Relaxed structures: Sr2Au4AlSn3

In Sr2Au4AlSn3, one Sr atom in 6 was replaced by Ba, La or Eu. All runs used one cell of 30 atoms, in which the atoms and the lattice relaxed.

Sr2Au4AlSn3 (P-4m2), relaxed in PBEsol (our DFT code):
{"group": "P-4m2", "cell": {"a": 4.56, "c": 11.293}, "sites": [["Al", "1c", 0.5, 0.5, 0.5], ["Au", "1a", 0, 0, 0], ["Au", "1b", 0.5, 0.5, 0], ["Au", "2g", 0, 0.5, 0.3733], ["Sn", "1d", 0, 0, 0.5], ["Sn", "2g", 0, 0.5, 0.1352], ["Sr", "2g", 0, 0.5, 0.754]]}

Sr2Au4AlSn3 (started in P-4m2), relaxed in optB88-vdW (CP2K):
{"group": "C222", "cell": {"a": 6.643, "b": 6.647, "c": 11.376}, "sites": [["Al", "2c", 0, 0.5, 0.5], ["Au", "2a", 0, 0, 0], ["Au", "2b", 0, 0.5, 0], ["Au", "4k", 0.25, 0.25, 0.6232], ["Sn", "2d", 0, 0, 0.5], ["Sn", "4k", 0.25, 0.25, 0.8642], ["Sr", "4k", 0.25, 0.25, 0.2423]]}

Ba substituting for Sr in Sr2Au4AlSn3 (P-4m2), 1 in 6, relaxed in PBEsol (our DFT code):
30
Lattice="4.5837 4.5868 0 -9.1707 4.5901 0 0 0 11.2561" pbc="T T T"
Au -4.586 4.589 0.001
Au -2.294 6.882 0.004
Sn -6.87 4.581 1.516
Sn -2.302 4.597 1.516
Sn 2.291 4.587 1.484
Sr -4.585 2.297 2.766
Ba -0.001 2.294 2.791
Sr -4.586 6.882 2.766
Au -6.868 4.562 4.218
Au -2.304 4.616 4.218
Au 2.291 4.587 4.214
Al -2.306 2.301 5.638
Sn -4.586 4.589 5.637
Sn -0.005 4.594 5.639
Al -6.866 6.877 5.638
Al -2.294 6.882 5.64
Sn -4.583 9.171 5.639
Au -4.586 2.297 7.043
Au -4.586 6.881 7.043
Au -0.001 2.294 7.051
Sr -6.885 4.594 8.49
Sr -2.287 4.584 8.49
Sr 2.291 4.587 8.505
Sn -4.601 2.312 9.722
Sn -4.571 6.866 9.722
Sn -0.001 2.294 9.761
Au -2.322 2.309 11.238
Au -0.017 4.619 11.234
Au -6.85 6.869 11.238
Au -4.571 9.146 11.234

Ba substituting for Sr in Sr2Au4AlSn3 (P-4m2), 1 in 6, relaxed in optB88-vdW (CP2K):
30
Lattice="4.7399 4.7464 0 -9.4925 4.7591 0 0 0 11.271" pbc="T T T"
Au -4.748 4.755 0.009
Au -2.378 7.128 0.024
Sn 2.368 4.749 1.489
Sn -7.114 4.754 1.513
Sn -2.383 4.755 1.513
Sr -4.748 7.131 2.721
Sr -0.009 7.125 2.721
Ba -0.002 2.375 2.759
Au -7.118 4.717 4.27
Au 2.368 4.749 4.273
Au -2.378 4.793 4.27
Sn -4.748 4.755 5.628
Al -2.378 7.128 5.643
Al -2.389 2.385 5.654
Sn -9.49 4.758 5.659
Sn -0.006 4.752 5.659
Al -7.107 7.125 5.654
Au -4.746 2.388 6.993
Au -0.002 2.375 7.033
Au -4.75 7.122 6.993
Sr -2.363 4.739 8.551
Sr 2.368 4.749 8.575
Sr -7.133 4.77 8.551
Sn -4.781 2.413 9.72
Sn -4.716 7.097 9.72
Sn -0.002 2.375 9.797
Au -2.429 2.383 11.24
Au -0.014 4.805 11.234
Au -7.068 7.127 11.24
Au -4.743 9.451 11.234

La substituting for Sr in Sr2Au4AlSn3 (P-4m2), 1 in 6, relaxed in PBEsol (our DFT code):
30
Lattice="4.5382 4.546 0 -9.0862 4.5557 0 0 0 11.2982" pbc="T T T"
Au -0.004 0.031 0.011
Au -2.239 2.272 0.02
Au 2.236 2.277 0.02
Au 0.001 4.518 0.011
Au -2.276 6.825 -0.001
Sn -2.263 4.543 1.533
Sn 2.268 4.548 1.546
Sn -6.827 4.562 1.533
Sr -4.546 2.288 2.773
La -0.002 2.275 2.785
Sr -4.543 6.817 2.773
Au -2.263 4.531 4.209
Au 2.268 4.548 4.208
Au -6.826 4.574 4.209
Al -2.266 2.27 5.634
Al 2.263 2.279 5.634
Sn -4.545 4.552 5.641
Sn 0.001 4.56 5.648
Al -2.276 6.825 5.642
Sn -4.552 9.091 5.648
Au -4.535 2.284 7.094
Au -0.002 2.275 7.053
Au -4.554 6.82 7.094
Sr -6.806 4.544 8.521
Sr 2.268 4.548 8.512
Sr -2.284 4.561 8.521
Sn -0.002 2.275 9.734
Sn -4.57 6.849 9.788
Sn 0.018 6.802 9.788
Au -4.545 4.552 11.295

Eu substituting for Sr in Sr2Au4AlSn3 (P-4m2), 1 in 6, spin-polarized, relaxed in PBEsol (our DFT code):
30
Lattice="4.5462 4.5478 0 -9.0925 4.548 0 0 0 11.2951" pbc="T T T"
Au -0.016 0.013 0.007
Au -2.26 2.258 0.008
Au 2.26 2.29 0.008
Au -4.546 4.548 0.009
Au 0.016 4.535 0.007
Au -2.273 6.822 0.011
Sn -2.254 4.529 1.528
Sn -6.838 4.567 1.528
Sn 2.273 4.548 1.557
Sr -4.552 2.282 2.775
Eu 0 2.274 2.776
Sr -4.54 6.814 2.775
Au -2.268 4.534 4.206
Au 2.273 4.548 4.218
Au -6.825 4.562 4.206
Sn 0.001 0.003 5.642
Al -2.263 2.271 5.634
Al 2.263 2.277 5.634
Sn -4.546 4.548 5.641
Sn -0.001 4.545 5.642
Al -2.273 6.822 5.639
Au -4.541 2.273 7.082
Au 0 2.274 7.076
Au -4.552 6.822 7.082
Sr -6.815 4.545 8.517
Sr 2.273 4.548 8.507
Sr -2.278 4.551 8.517
Sn 0 2.274 9.757
Sn -4.553 6.83 9.776
Sn 0.007 6.814 9.776
